Relaxed structures: NaLaTl2I6

In NaLaTl2I6, one Na atom in 4 was replaced by Li, Zn or Cd. All runs used one cell of 40 atoms, in which the atoms and the lattice relaxed.

NaLaTl2I6 (R3), relaxed in r2SCAN:
{"group": "R3", "cell": {"a": 8.543, "c": 21.731}, "sites": [["I", "9b", 0.0064, 0.6084, 0.7581], ["I", "9b", 0.0178, 0.3961, 0.2597], ["La", "3a", 0, 0, 0.5032], ["Na", "3a", 0, 0, 0.9991], ["Tl", "3a", 0, 0, 0.2032], ["Tl", "3a", 0, 0, 0.7083]]}

NaLaTl2I6 (R3), relaxed in HISS:
{"group": "R3", "cell": {"a": 8.544, "c": 21.818}, "sites": [["I", "9b", 0.0069, 0.6084, 0.759], ["I", "9b", 0.0221, 0.3975, 0.2599], ["La", "3a", 0, 0, 0.5028], ["Na", "3a", 0, 0, 0.9978], ["Tl", "3a", 0, 0, 0.2025], ["Tl", "3a", 0, 0, 0.7077]]}

Li substituting for Na in NaLaTl2I6 (R3), 1 in 4, relaxed in r2SCAN:
{"group": "R3", "cell": {"a": 17.018, "c": 21.578}, "sites": [["I", "9b", 0.0292, 0.6733, 0.4281], ["I", "9b", 0.0296, 0.1703, 0.4284], ["I", "9b", 0.0332, 0.363, 0.9227], ["I", "9b", 0.036, 0.8674, 0.9238], ["I", "9b", 0.1341, 0.4648, 0.4224], ["I", "9b", 0.1469, 0.6787, 0.9287], ["I", "9b", 0.1562, 0.1384, 0.5972], ["I", "9b", 0.1629, 0.0383, 0.0848], ["La", "3a", 0, 0, 0.5065], ["La", "9b", 0.1668, 0.8324, 0.8353], ["Li", "3a", 0, 0, 0.9908], ["Na", "9b", 0.0021, 0.5035, 0.0005], ["Tl", "3a", 0, 0, 0.1994], ["Tl", "3a", 0, 0, 0.7133], ["Tl", "9b", 0.0055, 0.498, 0.7082], ["Tl", "9b", 0.1665, 0.3366, 0.5396]]}

Li substituting for Na in NaLaTl2I6 (R3), 1 in 4, relaxed in PBEsol:
{"group": "R3", "cell": {"a": 16.708, "c": 21.229}, "sites": [["I", "9b", 0.0259, 0.6728, 0.4281], ["I", "9b", 0.028, 0.1715, 0.4292], ["I", "9b", 0.0296, 0.3583, 0.9236], ["I", "9b", 0.0344, 0.866, 0.9245], ["I", "9b", 0.1365, 0.4661, 0.4226], ["I", "9b", 0.1523, 0.6816, 0.9301], ["I", "9b", 0.1536, 0.1411, 0.5988], ["I", "9b", 0.1619, 0.0371, 0.0846], ["La", "3a", 0, 0, 0.5065], ["La", "9b", 0.1669, 0.833, 0.8353], ["Li", "3a", 0, 0, 0.9956], ["Na", "9b", 0.0022, 0.5043, 0.9994], ["Tl", "3a", 0, 0, 0.1976], ["Tl", "3a", 0, 0, 0.7119], ["Tl", "9b", 0.0064, 0.4976, 0.7061], ["Tl", "9b", 0.1681, 0.3376, 0.5369]]}

Li substituting for Na in NaLaTl2I6 (R3), 1 in 4, relaxed in r2SCAN+rVV10:
{"group": "R3", "cell": {"a": 16.858, "c": 20.917}, "sites": [["I", "9b", 0.0048, 0.2975, 0.2496], ["I", "9b", 0.0223, 0.6795, 0.4324], ["I", "9b", 0.0274, 0.17, 0.4312], ["I", "9b", 0.0391, 0.8734, 0.9176], ["I", "9b", 0.129, 0.4602, 0.4176], ["I", "9b", 0.1536, 0.6814, 0.9316], ["I", "9b", 0.154, 0.1434, 0.6051], ["I", "9b", 0.1627, 0.0448, 0.0758], ["La", "3a", 0, 0, 0.5121], ["La", "9b", 0.1665, 0.8293, 0.832], ["Li", "3a", 0, 0, 0.9898], ["Na", "9b", 0.0044, 0.5082, 0.0012], ["Tl", "3a", 0, 0, 0.1969], ["Tl", "3a", 0, 0, 0.7273], ["Tl", "9b", 0.007, 0.4918, 0.7089], ["Tl", "9b", 0.1639, 0.3397, 0.5446]]}

Li substituting for Na in NaLaTl2I6 (R3), 1 in 4, relaxed in HISS:
{"group": "R3", "cell": {"a": 17.01, "c": 21.673}, "sites": [["I", "9b", 0.0299, 0.1708, 0.4292], ["I", "9b", 0.0301, 0.6732, 0.4286], ["I", "9b", 0.0336, 0.3607, 0.9235], ["I", "9b", 0.0363, 0.8667, 0.9245], ["I", "9b", 0.1347, 0.4647, 0.4235], ["I", "9b", 0.1474, 0.6806, 0.9287], ["I", "9b", 0.1545, 0.1373, 0.5971], ["I", "9b", 0.1628, 0.0384, 0.0859], ["La", "3a", 0, 0, 0.5058], ["La", "9b", 0.1667, 0.8328, 0.835], ["Li", "3a", 0, 0, 0.9879], ["Na", "9b", 0.002, 0.5032, 0.9991], ["Tl", "3a", 0, 0, 0.1986], ["Tl", "3a", 0, 0, 0.7119], ["Tl", "9b", 0.0059, 0.4989, 0.7076], ["Tl", "9b", 0.1666, 0.3361, 0.5389]]}

Li substituting for Na in NaLaTl2I6 (R3), 1 in 4, relaxed in HSE06:
{"group": "R3", "cell": {"a": 17.08, "c": 21.849}, "sites": [["I", "9b", 0.0302, 0.1699, 0.4293], ["I", "9b", 0.0305, 0.6723, 0.429], ["I", "9b", 0.0343, 0.3616, 0.9235], ["I", "9b", 0.0368, 0.8671, 0.9245], ["I", "9b", 0.1342, 0.4648, 0.4242], ["I", "9b", 0.146, 0.6802, 0.9281], ["I", "9b", 0.155, 0.1364, 0.5963], ["I", "9b", 0.1641, 0.039, 0.0868], ["La", "3a", 0, 0, 0.5061], ["La", "9b", 0.167, 0.833, 0.8355], ["Li", "3a", 0, 0, 0.9838], ["Na", "9b", 0.0018, 0.5032, 0], ["Tl", "3a", 0, 0, 0.1983], ["Tl", "3a", 0, 0, 0.7109], ["Tl", "9b", 0.0056, 0.4987, 0.7073], ["Tl", "9b", 0.1661, 0.3356, 0.5388]]}

Zn substituting for Na in NaLaTl2I6 (R3), 1 in 4, spin-polarized, relaxed in r2SCAN:
{"group": "R3", "cell": {"a": 17.039, "c": 21.678}, "sites": [["I", "9b", 0.0282, 0.1687, 0.4317], ["I", "9b", 0.0292, 0.6724, 0.4306], ["I", "9b", 0.0322, 0.3591, 0.928], ["I", "9b", 0.0329, 0.8716, 0.9225], ["I", "9b", 0.1356, 0.464, 0.4266], ["I", "9b", 0.1453, 0.6803, 0.9314], ["I", "9b", 0.1584, 0.1384, 0.6], ["I", "9b", 0.1658, 0.0362, 0.0891], ["La", "3a", 0, 0, 0.5128], ["La", "9b", 0.1668, 0.336, 0.8369], ["Na", "9b", 0.0035, 0.5039, 0.0033], ["Tl", "3a", 0, 0, 0.1965], ["Tl", "3a", 0, 0, 0.7271], ["Tl", "9b", 0.0019, 0.4997, 0.2081], ["Tl", "9b", 0.004, 0.4963, 0.7128], ["Zn", "3a", 0, 0, 0.8699]]}

Zn substituting for Na in NaLaTl2I6 (R3), 1 in 4, spin-polarized, relaxed in PBEsol:
{"group": "R3", "cell": {"a": 16.748, "c": 21.225}, "sites": [["I", "9b", 0.0246, 0.1696, 0.4335], ["I", "9b", 0.0261, 0.6728, 0.4311], ["I", "9b", 0.0289, 0.3547, 0.9288], ["I", "9b", 0.0317, 0.8696, 0.9223], ["I", "9b", 0.1389, 0.4657, 0.4276], ["I", "9b", 0.1518, 0.6827, 0.9326], ["I", "9b", 0.154, 0.1404, 0.6041], ["I", "9b", 0.1648, 0.0356, 0.0875], ["La", "3a", 0, 0, 0.5129], ["La", "9b", 0.1667, 0.3362, 0.8367], ["Na", "9b", 0.0043, 0.5046, 0.0024], ["Tl", "3a", 0, 0, 0.1945], ["Tl", "3a", 0, 0, 0.7244], ["Tl", "9b", 0.0008, 0.5001, 0.2066], ["Tl", "9b", 0.0067, 0.498, 0.7102], ["Zn", "3a", 0, 0, 0.8669]]}

Zn substituting for Na in NaLaTl2I6 (R3), 1 in 4, spin-polarized, relaxed in r2SCAN+rVV10:
{"group": "R3", "cell": {"a": 16.878, "c": 21.029}, "sites": [["I", "9b", 0.0276, 0.6756, 0.4317], ["I", "9b", 0.0284, 0.1706, 0.4321], ["I", "9b", 0.0323, 0.3641, 0.9258], ["I", "9b", 0.0352, 0.8731, 0.9234], ["I", "9b", 0.1357, 0.4639, 0.4243], ["I", "9b", 0.1501, 0.681, 0.9334], ["I", "9b", 0.16, 0.1415, 0.6013], ["I", "9b", 0.1651, 0.0407, 0.0826], ["La", "3a", 0, 0, 0.5129], ["La", "9b", 0.168, 0.3373, 0.8355], ["Na", "9b", 0.0046, 0.506, 0.0035], ["Tl", "3a", 0, 0, 0.196], ["Tl", "3a", 0, 0, 0.7258], ["Tl", "9b", 0.0062, 0.4951, 0.7158], ["Tl", "9b", 0.1648, 0.3348, 0.5458], ["Zn", "3a", 0, 0, 0.8684]]}

Zn substituting for Na in NaLaTl2I6 (R3), 1 in 4, spin-polarized, relaxed in HISS:
{"group": "R3", "cell": {"a": 17.037, "c": 21.834}, "sites": [["I", "9b", 0.0285, 0.1687, 0.4322], ["I", "9b", 0.03, 0.6717, 0.4308], ["I", "9b", 0.0322, 0.3557, 0.9291], ["I", "9b", 0.0326, 0.8713, 0.9218], ["I", "9b", 0.1364, 0.4637, 0.4278], ["I", "9b", 0.1448, 0.6823, 0.9311], ["I", "9b", 0.1567, 0.1372, 0.5997], ["I", "9b", 0.1658, 0.0346, 0.0918], ["La", "3a", 0, 0, 0.512], ["La", "9b", 0.1658, 0.3349, 0.8368], ["Na", "9b", 0.0031, 0.5035, 0.0018], ["Tl", "3a", 0, 0, 0.1966], ["Tl", "3a", 0, 0, 0.7264], ["Tl", "9b", 0.0027, 0.501, 0.2067], ["Tl", "9b", 0.0037, 0.4969, 0.712], ["Zn", "3a", 0, 0, 0.8696]]}

Zn substituting for Na in NaLaTl2I6 (R3), 1 in 4, spin-polarized, relaxed in HSE06:
{"group": "R3", "cell": {"a": 17.107, "c": 22.036}, "sites": [["I", "9b", 0.0293, 0.168, 0.4315], ["I", "9b", 0.0306, 0.67, 0.4304], ["I", "9b", 0.0321, 0.8702, 0.9217], ["I", "9b", 0.0324, 0.3555, 0.9294], ["I", "9b", 0.136, 0.4642, 0.4285], ["I", "9b", 0.1428, 0.6813, 0.9305], ["I", "9b", 0.1571, 0.1358, 0.5981], ["I", "9b", 0.1666, 0.0336, 0.0938], ["La", "3a", 0, 0, 0.5113], ["La", "9b", 0.1656, 0.3346, 0.8377], ["Na", "9b", 0.0023, 0.5028, 0.0021], ["Tl", "3a", 0, 0, 0.1975], ["Tl", "3a", 0, 0, 0.7247], ["Tl", "9b", 0.0028, 0.497, 0.7119], ["Tl", "9b", 0.0034, 0.5016, 0.2062], ["Zn", "3a", 0, 0, 0.8701]]}

Cd substituting for Na in NaLaTl2I6 (R3), 1 in 4, relaxed in r2SCAN:
{"group": "R3", "cell": {"a": 17.079, "c": 21.765}, "sites": [["Cd", "3a", 0, 0, 0.9994], ["I", "9b", 0.0306, 0.8567, 0.926], ["I", "9b", 0.0314, 0.3556, 0.9266], ["I", "9b", 0.0315, 0.1696, 0.4251], ["I", "9b", 0.0325, 0.6705, 0.4249], ["I", "9b", 0.1378, 0.4677, 0.425], ["I", "9b", 0.1448, 0.6759, 0.9266], ["I", "9b", 0.1578, 0.1353, 0.5931], ["I", "9b", 0.165, 0.0306, 0.0909], ["La", "3a", 0, 0, 0.5036], ["La", "9b", 0.0005, 0.5005, 0.5035], ["Na", "9b", 0.0002, 0.5, 0.9993], ["Tl", "3a", 0, 0, 0.2015], ["Tl", "3a", 0, 0, 0.7085], ["Tl", "9b", 0.0006, 0.5, 0.2029], ["Tl", "9b", 0.1666, 0.8332, 0.0415]]}

Cd substituting for Na in NaLaTl2I6 (R3), 1 in 4, relaxed in PBEsol:
{"group": "R3", "cell": {"a": 16.776, "c": 21.403}, "sites": [["Cd", "3a", 0, 0, 0.9991], ["I", "9b", 0.0281, 0.8538, 0.927], ["I", "9b", 0.0286, 0.3508, 0.9275], ["I", "9b", 0.0289, 0.1703, 0.4258], ["I", "9b", 0.0302, 0.6712, 0.4254], ["I", "9b", 0.14, 0.4693, 0.4251], ["I", "9b", 0.1502, 0.6789, 0.9283], ["I", "9b", 0.1554, 0.1382, 0.5946], ["I", "9b", 0.1642, 0.0296, 0.0908], ["La", "3a", 0, 0, 0.5036], ["La", "9b", 0.0009, 0.5008, 0.5035], ["Na", "9b", 0.0006, 0.5003, 0.9983], ["Tl", "3a", 0, 0, 0.1991], ["Tl", "3a", 0, 0, 0.7072], ["Tl", "9b", 0.0003, 0.4999, 0.2005], ["Tl", "9b", 0.0013, 0.5004, 0.7066]]}

Cd substituting for Na in NaLaTl2I6 (R3), 1 in 4, relaxed in r2SCAN+rVV10:
{"group": "R3", "cell": {"a": 16.958, "c": 21.168}, "sites": [["Cd", "3a", 0, 0, 0.999], ["I", "9b", 0.0291, 0.8558, 0.9268], ["I", "9b", 0.0298, 0.3545, 0.9275], ["I", "9b", 0.0324, 0.1707, 0.4231], ["I", "9b", 0.0329, 0.6707, 0.4228], ["I", "9b", 0.1391, 0.4677, 0.4237], ["I", "9b", 0.1451, 0.6748, 0.9268], ["I", "9b", 0.159, 0.136, 0.5931], ["I", "9b", 0.1642, 0.0288, 0.0896], ["La", "3a", 0, 0, 0.5025], ["La", "9b", 0.0006, 0.5004, 0.5029], ["Na", "9b", 0.0002, 0.4998, 0.9981], ["Tl", "3a", 0, 0, 0.2034], ["Tl", "3a", 0, 0, 0.7115], ["Tl", "9b", 0.0008, 0.5005, 0.2047], ["Tl", "9b", 0.1665, 0.8323, 0.0451]]}

Cd substituting for Na in NaLaTl2I6 (R3), 1 in 4, relaxed in HSE06:
{"group": "R3", "cell": {"a": 17.14, "c": 22.032}, "sites": [["Cd", "3a", 0, 0, 0.9986], ["I", "9b", 0.0319, 0.1691, 0.4263], ["I", "9b", 0.0323, 0.8572, 0.9256], ["I", "9b", 0.0328, 0.6699, 0.4263], ["I", "9b", 0.033, 0.3557, 0.9262], ["I", "9b", 0.1369, 0.4673, 0.4262], ["I", "9b", 0.1447, 0.6776, 0.9263], ["I", "9b", 0.1562, 0.1338, 0.5927], ["I", "9b", 0.1655, 0.0319, 0.0919], ["La", "3a", 0, 0, 0.5035], ["La", "9b", 0.0004, 0.5004, 0.5035], ["Na", "9b", 0, 0.5, 0.9989], ["Tl", "3a", 0, 0, 0.2009], ["Tl", "3a", 0, 0, 0.7069], ["Tl", "9b", 0, 0.5, 0.7068], ["Tl", "9b", 0.0005, 0.4999, 0.2024]]}
